Relaxed structures: Cr3C2

In Cr3C2, one Cr atom in 18 (site 1 of 2) was replaced by Co, In or Sn. All runs used one cell of 30 atoms, in which the atoms and the lattice relaxed.

Co substituting for Cr (site 1 of 2) in Cr3C2 (Cmcm), 1 in 18, relaxed in r2SCAN:
{"group": "Amm2", "cell": {"a": 6.847, "b": 8.413, "c": 9.152}, "sites": [["C", "2a", 0, 0, 0.0822], ["C", "2b", 0.5, 0, 0.5912], ["C", "4c", 0.2416, 0, 0.3321], ["C", "4d", 0, 0.1683, 0.5793], ["C", "4e", 0.5, 0.1675, 0.0923], ["C", "8f", 0.2472, 0.1672, 0.8326], ["Co", "2a", 0, 0, 0.4404], ["Cr", "2b", 0.5, 0, 0.2368], ["Cr", "4c", 0.1792, 0, 0.6893], ["Cr", "4c", 0.3249, 0, 0.9734], ["Cr", "4d", 0, 0.1645, 0.9348], ["Cr", "4e", 0.5, 0.1654, 0.7358], ["Cr", "8f", 0.1839, 0.167, 0.1888], ["Cr", "8f", 0.3256, 0.1651, 0.4724]]}

Co substituting for Cr (site 1 of 2) in Cr3C2 (Cmcm), 1 in 18, relaxed in PBEsol:
{"group": "Amm2", "cell": {"a": 6.835, "b": 8.352, "c": 9.09}, "sites": [["C", "2a", 0, 0, 0.0839], ["C", "2b", 0.5, 0, 0.5876], ["C", "4c", 0.2414, 0, 0.3323], ["C", "4d", 0, 0.1686, 0.5814], ["C", "4e", 0.5, 0.1676, 0.0894], ["C", "8f", 0.248, 0.1672, 0.8328], ["Co", "2a", 0, 0, 0.4402], ["Cr", "2b", 0.5, 0, 0.2369], ["Cr", "4c", 0.1792, 0, 0.6896], ["Cr", "4c", 0.3238, 0, 0.9739], ["Cr", "4d", 0, 0.1642, 0.9337], ["Cr", "4e", 0.5, 0.1651, 0.7357], ["Cr", "8f", 0.1835, 0.1673, 0.1885], ["Cr", "8f", 0.3232, 0.165, 0.4735]]}

Co substituting for Cr (site 1 of 2) in Cr3C2 (Cmcm), 1 in 18, relaxed in HSE06:
{"group": "Amm2", "cell": {"a": 6.782, "b": 8.329, "c": 9.082}, "sites": [["C", "2a", 0, 0, 0.0838], ["C", "2b", 0.5, 0, 0.5941], ["C", "4c", 0.2409, 0, 0.331], ["C", "4d", 0, 0.167, 0.5809], ["C", "4e", 0.5, 0.1675, 0.0934], ["C", "8f", 0.2446, 0.1668, 0.8323], ["Co", "2a", 0, 0, 0.44], ["Cr", "2b", 0.5, 0, 0.238], ["Cr", "4c", 0.1831, 0, 0.6876], ["Cr", "4c", 0.3254, 0, 0.9734], ["Cr", "4d", 0, 0.1648, 0.9367], ["Cr", "4e", 0.5, 0.1659, 0.737], ["Cr", "8f", 0.1857, 0.1669, 0.1883], ["Cr", "8f", 0.33, 0.1654, 0.4705]]}

In substituting for Cr (site 1 of 2) in Cr3C2 (Cmcm), 1 in 18, relaxed in r2SCAN:
{"group": "Amm2", "cell": {"a": 7.092, "b": 8.394, "c": 9.203}, "sites": [["C", "2a", 0, 0, 0.0882], ["C", "2b", 0.5, 0, 0.5854], ["C", "4c", 0.2814, 0, 0.3241], ["C", "4d", 0, 0.1769, 0.6019], ["C", "4e", 0.5, 0.1717, 0.0878], ["C", "8f", 0.2473, 0.168, 0.8358], ["Cr", "2b", 0.5, 0, 0.2206], ["Cr", "4c", 0.1723, 0, 0.6959], ["Cr", "4c", 0.3277, 0, 0.9647], ["Cr", "4d", 0, 0.165, 0.9412], ["Cr", "4e", 0.5, 0.16, 0.7372], ["Cr", "8f", 0.19, 0.1705, 0.1865], ["Cr", "8f", 0.3299, 0.1659, 0.4755], ["In", "2a", 0, 0, 0.4092]]}

In substituting for Cr (site 1 of 2) in Cr3C2 (Cmcm), 1 in 18, relaxed in PBEsol:
{"group": "Amm2", "cell": {"a": 7.067, "b": 8.33, "c": 9.154}, "sites": [["C", "2a", 0, 0, 0.0907], ["C", "2b", 0.5, 0, 0.5838], ["C", "4c", 0.2809, 0, 0.3247], ["C", "4d", 0, 0.1765, 0.6029], ["C", "4e", 0.5, 0.1713, 0.0841], ["C", "8f", 0.2476, 0.1684, 0.8355], ["Cr", "2b", 0.5, 0, 0.2208], ["Cr", "4c", 0.1735, 0, 0.6961], ["Cr", "4c", 0.326, 0, 0.9666], ["Cr", "4d", 0, 0.1638, 0.94], ["Cr", "4e", 0.5, 0.1611, 0.7369], ["Cr", "8f", 0.1889, 0.1692, 0.1865], ["Cr", "8f", 0.3281, 0.1662, 0.476], ["In", "2a", 0, 0, 0.4101]]}

In substituting for Cr (site 1 of 2) in Cr3C2 (Cmcm), 1 in 18, relaxed in HSE06:
{"group": "Amm2", "cell": {"a": 7.031, "b": 8.305, "c": 9.134}, "sites": [["C", "2a", 0, 0, 0.0916], ["C", "2b", 0.5, 0, 0.582], ["C", "4c", 0.2836, 0, 0.3242], ["C", "4d", 0, 0.1778, 0.6035], ["C", "4e", 0.5, 0.1726, 0.088], ["C", "8f", 0.2463, 0.1674, 0.8354], ["Cr", "2b", 0.5, 0, 0.2208], ["Cr", "4c", 0.1729, 0, 0.6949], ["Cr", "4c", 0.3299, 0, 0.962], ["Cr", "4d", 0, 0.1638, 0.9436], ["Cr", "4e", 0.5, 0.1581, 0.7371], ["Cr", "8f", 0.1917, 0.1709, 0.1858], ["Cr", "8f", 0.3277, 0.1666, 0.4765], ["In", "2a", 0, 0, 0.4084]]}

Sn substituting for Cr (site 1 of 2) in Cr3C2 (Cmcm), 1 in 18, relaxed in r2SCAN:
{"group": "Amm2", "cell": {"a": 7.088, "b": 8.387, "c": 9.212}, "sites": [["C", "2a", 0, 0, 0.0845], ["C", "2b", 0.5, 0, 0.5858], ["C", "4c", 0.2821, 0, 0.3247], ["C", "4d", 0, 0.175, 0.6025], ["C", "4e", 0.5, 0.1716, 0.0862], ["C", "8f", 0.2483, 0.1679, 0.836], ["Cr", "2b", 0.5, 0, 0.2202], ["Cr", "4c", 0.1739, 0, 0.6961], ["Cr", "4c", 0.3265, 0, 0.9663], ["Cr", "4d", 0, 0.1681, 0.9402], ["Cr", "4e", 0.5, 0.1609, 0.7364], ["Cr", "8f", 0.1888, 0.1704, 0.1866], ["Cr", "8f", 0.3281, 0.1666, 0.4765], ["Sn", "2a", 0, 0, 0.4078]]}

Sn substituting for Cr (site 1 of 2) in Cr3C2 (Cmcm), 1 in 18, relaxed in PBEsol:
{"group": "Amm2", "cell": {"a": 7.066, "b": 8.324, "c": 9.168}, "sites": [["C", "2a", 0, 0, 0.0874], ["C", "2b", 0.5, 0, 0.5842], ["C", "4c", 0.2818, 0, 0.3251], ["C", "4d", 0, 0.1749, 0.6039], ["C", "4e", 0.5, 0.1712, 0.0827], ["C", "8f", 0.2485, 0.1683, 0.8357], ["Cr", "2b", 0.5, 0, 0.2201], ["Cr", "4c", 0.1748, 0, 0.6965], ["Cr", "4c", 0.3251, 0, 0.9678], ["Cr", "4d", 0, 0.1666, 0.9393], ["Cr", "4e", 0.5, 0.162, 0.736], ["Cr", "8f", 0.1879, 0.1691, 0.1866], ["Cr", "8f", 0.327, 0.1668, 0.4768], ["Sn", "2a", 0, 0, 0.4093]]}

Sn substituting for Cr (site 1 of 2) in Cr3C2 (Cmcm), 1 in 18, relaxed in HSE06:
{"group": "Amm2", "cell": {"a": 7.01, "b": 8.304, "c": 9.149}, "sites": [["C", "2a", 0, 0, 0.0857], ["C", "2b", 0.5, 0, 0.5829], ["C", "4c", 0.2843, 0, 0.3245], ["C", "4d", 0, 0.1754, 0.6043], ["C", "4e", 0.5, 0.1728, 0.0857], ["C", "8f", 0.2468, 0.1672, 0.8361], ["Cr", "2b", 0.5, 0, 0.22], ["Cr", "4c", 0.1756, 0, 0.6954], ["Cr", "4c", 0.3273, 0, 0.9657], ["Cr", "4d", 0, 0.1685, 0.9414], ["Cr", "4e", 0.5, 0.159, 0.7364], ["Cr", "8f", 0.19, 0.1705, 0.186], ["Cr", "8f", 0.3254, 0.1675, 0.4773], ["Sn", "2a", 0, 0, 0.4072]]}
